Relaxed structures: GaAlP2

In GaAlP2, every P atom was replaced by N, As or Sb. Each began in the structure of GaAlP2, and the atoms and the lattice relaxed within its symmetry.

GaAlAs2 (P-4m2), held on the lattice of GaAlP2, relaxed in PBE (VASP):
{"group": "P-4m2", "cell": {"a": 3.896, "c": 5.502}, "sites": [["Al", "1c", 0.5, 0.5, 0.5], ["As", "2g", 0, 0.5, 0.2512], ["Ga", "1a", 0, 0, 0]]}
